Relaxed structures: TiNb2Mn3

Films of TiNb2Mn3 with (110) faces were cut to different thicknesses. Each has the bulk's composition, and bare surfaces. The in-plane lattice was held at the bulk's, and all atoms relaxed.

The (110) surface of TiNb2Mn3 (P4/mmm), 4.2 Å film, spin-polarized, relaxed in PBEsol:
12
Lattice="8.9777 0 0 0 4.2463 0 0 0 15.1231" pbc="T T F"
Nb 2.981 2.123 6.405
Nb 5.997 2.123 6.405
Ti 0 2.123 6.483
Mn 1.526 0 6.751
Mn 4.489 0 6.761
Mn 7.452 0 6.751
Mn 1.526 2.123 8.372
Mn 4.489 2.123 8.362
Mn 7.452 2.123 8.372
Ti 0 0 8.64
Nb 2.981 0 8.718
Nb 5.997 0 8.718

The (110) surface of TiNb2Mn3 (P4/mmm), 6.4 Å film, spin-polarized, relaxed in PBEsol:
18
Lattice="8.9777 0 0 0 4.2463 0 0 0 17.2463" pbc="T T F"
Nb 2.97 2.123 6.419
Nb 6.008 2.123 6.419
Ti 0 2.123 6.507
Mn 1.496 0 6.61
Mn 4.489 0 6.615
Mn 7.482 0 6.61
Ti 0 0 8.623
Nb 2.968 0 8.623
Nb 6.009 0 8.623
Mn 1.502 2.123 8.623
Mn 4.489 2.123 8.623
Mn 7.476 2.123 8.623
Mn 1.496 0 10.636
Mn 4.489 0 10.631
Mn 7.482 0 10.636
Ti 0 2.123 10.739
Nb 2.97 2.123 10.827
Nb 6.008 2.123 10.827

The (110) surface of TiNb2Mn3 (P4/mmm), 8.5 Å film, spin-polarized, relaxed in PBEsol:
24
Lattice="8.9777 0 0 0 4.2463 0 0 0 19.3694" pbc="T T F"
Nb 2.97 2.123 6.432
Nb 6.008 2.123 6.432
Ti 0 2.123 6.547
Mn 1.497 0 6.629
Mn 4.489 0 6.607
Mn 7.481 0 6.629
Ti 0 0 8.647
Nb 2.966 0 8.618
Nb 6.012 0 8.618
Mn 1.493 2.123 8.595
Mn 4.489 2.123 8.576
Mn 7.485 2.123 8.595
Ti 0 2.123 10.723
Mn 1.493 0 10.774
Mn 4.489 0 10.794
Mn 7.485 0 10.774
Nb 2.966 2.123 10.751
Nb 6.012 2.123 10.751
Mn 1.497 2.123 12.74
Mn 7.481 2.123 12.74
Ti 0 0 12.822
Mn 4.489 2.123 12.762
Nb 2.97 0 12.937
Nb 6.008 0 12.937
